CaNi3Si7 (R-3c)

The starting structure is that of CaIr3Si7 (R-3c), with Ir replaced by Ni.

Method
VASP relaxed the atoms and the lattice in PBE, with PBE PAW potentials (Si, Ca_pv, Ni_pv), a 520 eV cutoff, Gaussian smearing of 0.1 eV and 4×4×4 k-points along the computed cell's own vectors. The spins are collinear and spin–orbit coupling is left out, so no moment has an orbital part. An atom's moment is the part within a sphere round it, so the atoms' moments needn't add up to the cell's.

Computing times, on virtual CPUs of a shared server
Method | k-points | Work | Runs | Total CPU time
PBE (VASP) | 4×4×4 | 1 cell of 22 atoms, relaxed | 4 | 2.1 h
A total includes any relaxation, mostly from another method's geometry, and further runs for band edges, spin states, other properties or references, whose cells and meshes can differ.

The PBE formation energy is against the pure elements, each relaxed by the same method, and has no fitted corrections. In a test on known compounds, such values lay typically 0.05 eV per atom from measured enthalpies, and over 0.18 in one case of ten. It doesn't show whether the crystal is stable against other compounds.

Structure
The crystal is trigonal (R-3c). Its 22-atom cell in JSON:
{"lattice_angstrom": [[3.7407, 2.1597, 6.3336], [-3.7407, 2.1597, 6.3336], [0.0, -4.3194, 6.3336]], "species": ["Si", "Si", "Si", "Si", "Si", "Si", "Si", "Si", "Si", "Si", "Si", "Si", "Si", "Si", "Ca", "Ca", "Ni", "Ni", "Ni", "Ni", "Ni", "Ni"], "fractional": [[0.649, 0.4269, 0.8306], [0.4269, 0.8306, 0.649], [0.8306, 0.649, 0.4269], [0.149, 0.3306, 0.9269], [0.3306, 0.9269, 0.149], [0.9269, 0.149, 0.3306], [0.351, 0.5731, 0.1694], [0.5731, 0.1694, 0.351], [0.1694, 0.351, 0.5731], [0.851, 0.6694, 0.0731], [0.6694, 0.0731, 0.851], [0.0731, 0.851, 0.6694], [0.75, 0.75, 0.75], [0.25, 0.25, 0.25], [0.0, 0.0, 0.0], [0.5, 0.5, 0.5], [0.75, 0.4358, 0.0642], [0.4358, 0.0642, 0.75], [0.0642, 0.75, 0.4358], [0.25, 0.5642, 0.9358], [0.5642, 0.9358, 0.25], [0.9358, 0.25, 0.5642]]}

Spin moments in μB, in the same order of atoms:
PBE: 0.00 0.00 0.00 0.00 0.00 0.00 0.00 0.00 0.00 0.00 0.00 0.00 0.00 0.00 0.00 0.00 0.00 0.00 0.00 0.00 0.00 0.00

Results
Net spin moment of the 22-atom cell: PBE gives 0.00 μB
Formation energy: PBE gives −0.344 eV/atom
Volume: PBE gives 13.95 Å³ per atom

In PBE the state given has no atom with a moment of 0.1 μB or more, and no gap or one of under 0.1 eV. Its spins started with sizes of 1.5 μB on Ni. The crystal was first relaxed from a start with parallel spins, and two other patterns of signs were then tried at that geometry. Both ended with much the same moments as the first. An order that wasn't tried may lie lower. The relaxation kept the symmetry of the atoms and their starting spins. Any distortions of under 0.02 Å were then averaged out.